Relaxed structures: NbRh

In NbRh, one Rh atom in 12 (site 2 of 2) was replaced by Pt or Au. All runs used one cell of 24 atoms, in which the atoms and the lattice relaxed.

NbRh (P2/m), relaxed in r2SCAN+SOC:
{"group": "P2/m", "cell": {"a": 4.868, "b": 2.837, "c": 7.026, "beta": 104.24}, "sites": [["Nb", "1a", 0, 0, 0], ["Nb", "2m", 0.2554, 0, 0.6641], ["Rh", "1e", 0.5, 0.5, 0], ["Rh", "2n", 0.2556, 0.5, 0.3319]]}

Pt substituting for Rh (site 2 of 2) in NbRh (P2/m), 1 in 12, relaxed in r2SCAN:
24
Lattice="-4.8757 5.6673 -0.0143 -4.8757 -5.6673 -0.0143 3.1886 0 6.8311" pbc="T T T"
Rh -7.315 -1.415 -0.015
Rh -2.439 -1.418 0
Rh -2.427 1.417 0.013
Pt -4.175 -4.25 2.253
Nb -1.761 -2.848 2.264
Rh -4.187 -1.431 2.261
Nb -6.636 0.014 2.25
Nb -1.815 -0.026 2.284
Rh -4.174 1.417 2.263
Nb -1.815 2.859 2.284
Rh -4.187 4.265 2.261
Rh -2.385 -4.25 4.537
Rh -2.382 -1.42 4.536
Nb -4.754 -0.01 4.522
Rh -2.384 1.417 4.536
Nb -4.754 2.844 4.522
Rh -2.382 4.253 4.536
Nb -4.778 -2.836 4.567
Nb 0.098 0.002 4.581
Nb -1.698 -2.828 6.786
Nb -1.689 0.002 6.816
Rh -4.14 1.417 6.8
Nb -1.689 2.832 6.816
Nb -1.698 5.661 6.786

Pt substituting for Rh (site 2 of 2) in NbRh (P2/m), 1 in 12, relaxed in PBEsol:
24
Lattice="-4.8418 5.632 -0.015 -4.8418 -5.632 -0.015 3.1675 0 6.7879" pbc="T T T"
Rh -7.264 -1.406 -0.017
Rh -2.423 -1.41 -0.002
Nb -4.844 0 -0.015
Rh -7.271 1.408 -0.023
Rh -2.417 1.408 0.003
Nb -4.844 2.816 -0.015
Pt -4.137 -4.224 2.242
Rh -4.151 -1.42 2.248
Nb -6.58 0.002 2.239
Rh -4.142 1.408 2.248
Rh -4.151 4.236 2.248
Nb -1.738 -2.818 2.254
Nb -1.783 -0.013 2.26
Nb -1.783 2.829 2.26
Rh -2.374 -4.224 4.503
Nb -4.756 -2.81 4.531
Rh -2.37 -1.409 4.505
Nb -4.738 -0.002 4.501
Nb 0.086 -0.006 4.546
Rh -2.37 1.408 4.508
Nb -4.738 2.818 4.501
Rh -2.37 4.225 4.505
Nb -1.685 -2.813 6.744
Nb -1.685 5.629 6.744

Pt substituting for Rh (site 2 of 2) in NbRh (P2/m), 1 in 12, relaxed in r2SCAN+SOC:
24
Lattice="-4.8773 5.6675 -0.0122 -4.8773 -5.6675 -0.0122 3.1868 0 6.8283" pbc="T T T"
Rh -7.317 -1.416 -0.011
Rh -2.44 -1.418 0.001
Rh -2.427 1.417 0.017
Pt -4.176 -4.251 2.252
Nb -1.764 -2.851 2.263
Rh -4.189 -1.433 2.261
Nb -6.641 0.017 2.251
Nb -1.818 -0.028 2.29
Rh -4.177 1.417 2.265
Nb -1.818 2.861 2.29
Rh -4.189 4.267 2.261
Rh -2.385 -4.251 4.538
Rh -2.385 -1.421 4.537
Nb -4.754 -0.016 4.519
Rh -2.39 1.417 4.537
Nb -4.754 2.85 4.519
Rh -2.385 4.255 4.537
Nb -4.78 -2.842 4.567
Nb 0.097 0.008 4.579
Nb -1.702 -2.828 6.787
Nb -1.692 0.002 6.814
Rh -4.147 1.417 6.798
Nb -1.692 2.831 6.814
Nb -1.702 5.662 6.787

Pt substituting for Rh (site 2 of 2) in NbRh (P2/m), 1 in 12, relaxed in HSE06:
24
Lattice="-4.8687 5.6541 0.0043 -4.8687 -5.6541 0.0043 3.1582 0 6.7715" pbc="T T T"
Rh -7.304 -1.414 0.014
Rh -2.436 -1.413 0.01
Rh -2.384 1.414 0.089
Pt -4.188 -4.241 2.241
Nb -1.762 -2.9 2.219
Nb -6.631 0.072 2.223
Rh -4.188 -1.445 2.258
Nb -1.86 -0.094 2.335
Rh -4.163 1.414 2.276
Nb -1.86 2.921 2.335
Rh -4.188 4.272 2.258
Nb -4.723 -0.078 4.447
Nb -4.723 2.905 4.447
Rh -2.382 -4.241 4.535
Rh -2.399 -1.435 4.519
Rh -2.412 1.414 4.493
Rh -2.399 4.262 4.519
Nb -4.789 -2.886 4.589
Nb 0.079 0.059 4.585
Nb -1.729 -2.808 6.743
Rh -4.201 1.414 6.706
Nb -1.729 5.635 6.743
Nb -1.711 0.016 6.773
Nb -1.711 2.811 6.773

Au substituting for Rh (site 2 of 2) in NbRh (P2/m), 1 in 12, relaxed in r2SCAN:
24
Lattice="-4.8814 5.6774 -0.0425 -4.8814 -5.6774 -0.0425 3.2319 0 6.8644" pbc="T T T"
Rh -7.328 -1.409 -0.046
Rh -2.446 -1.43 -0.004
Rh -2.403 1.419 0.035
Au -4.172 -4.258 2.239
Nb -1.695 -2.89 2.241
Nb -6.576 0.051 2.198
Rh -4.192 -1.442 2.26
Nb -1.837 -0.089 2.266
Rh -4.145 1.419 2.253
Nb -1.837 2.928 2.266
Rh -4.192 4.28 2.26
Rh -2.385 -4.258 4.529
Rh -2.37 -1.427 4.514
Nb -4.735 0.004 4.514
Rh -2.331 1.419 4.481
Nb -4.735 2.834 4.514
Rh -2.37 4.266 4.514
Nb -4.766 -2.816 4.618
Nb 0.115 -0.023 4.66
Nb -1.664 -2.813 6.748
Nb -1.664 5.652 6.748
Nb -1.652 0.012 6.814
Rh -4.105 1.419 6.78
Nb -1.652 2.827 6.814

Au substituting for Rh (site 2 of 2) in NbRh (P2/m), 1 in 12, relaxed in PBEsol:
24
Lattice="-4.8499 5.6346 -0.0332 -4.8499 -5.6346 -0.0332 3.1984 0 6.8163" pbc="T T T"
Rh -7.281 -1.4 -0.035
Rh -2.431 -1.417 -0.002
Rh -2.399 1.409 0.023
Au -4.133 -4.226 2.232
Nb -1.685 -2.846 2.24
Rh -4.157 -1.427 2.249
Nb -6.535 0.029 2.207
Rh -4.122 1.409 2.244
Rh -4.157 4.245 2.249
Nb -1.802 -0.063 2.254
Nb -1.802 2.881 2.254
Rh -2.38 -4.226 4.503
Rh -2.368 -1.413 4.494
Nb -4.729 0.005 4.496
Rh -2.341 1.409 4.476
Nb -4.729 2.813 4.496
Rh -2.368 4.231 4.494
Nb -4.757 -2.793 4.581
Nb 0.093 -0.024 4.614
Nb -1.668 -2.796 6.715
Nb -1.668 5.613 6.715
Nb -1.656 0.008 6.778
Rh -4.088 1.409 6.755
Nb -1.656 2.809 6.778

Au substituting for Rh (site 2 of 2) in NbRh (P2/m), 1 in 12, relaxed in r2SCAN+SOC:
24
Lattice="-4.8836 5.6753 -0.0382 -4.8836 -5.6753 -0.0382 3.2274 0 6.8605" pbc="T T T"
Rh -7.33 -1.41 -0.04
Rh -2.446 -1.428 -0.002
Rh -2.405 1.419 0.037
Au -4.173 -4.256 2.242
Nb -1.699 -2.888 2.244
Nb -6.582 0.051 2.205
Rh -4.194 -1.443 2.26
Nb -1.839 -0.086 2.273
Rh -4.148 1.419 2.253
Nb -1.839 2.924 2.273
Rh -4.194 4.28 2.26
Rh -2.39 -4.256 4.532
Rh -2.376 -1.427 4.518
Nb -4.741 0.004 4.512
Rh -2.342 1.419 4.486
Nb -4.741 2.834 4.512
Rh -2.376 4.264 4.518
Nb -4.772 -2.816 4.617
Nb 0.111 -0.022 4.655
Nb -1.67 -2.814 6.751
Nb -1.659 0.011 6.813
Rh -4.116 1.419 6.784
Nb -1.659 2.826 6.813
Nb -1.67 5.652 6.751

Au substituting for Rh (site 2 of 2) in NbRh (P2/m), 1 in 12, relaxed in HSE06:
24
Lattice="-4.8646 5.6622 -0.0689 -4.8646 -5.6622 -0.0689 3.2581 0 6.8403" pbc="T T T"
Rh -7.303 -1.402 -0.083
Rh -2.438 -1.429 -0.014
Rh -2.39 1.416 0.033
Nb -6.536 0.076 2.139
Au -4.154 -4.247 2.208
Nb -1.671 -2.907 2.208
Rh -4.174 -1.436 2.24
Nb -1.847 -0.114 2.228
Rh -4.115 1.416 2.226
Nb -1.847 2.945 2.228
Rh -4.174 4.267 2.24
Rh -2.281 1.416 4.404
Rh -2.362 -4.247 4.488
Rh -2.339 -1.424 4.463
Nb -4.681 0.01 4.473
Nb -4.681 2.821 4.473
Rh -2.339 4.255 4.463
Nb -4.716 -2.806 4.588
Nb 0.148 -0.025 4.657
Nb -6.483 -0.029 6.619
Nb -1.619 -2.802 6.688
Rh -4.048 1.416 6.712
Nb -1.605 0.016 6.761
Nb -1.605 2.816 6.761
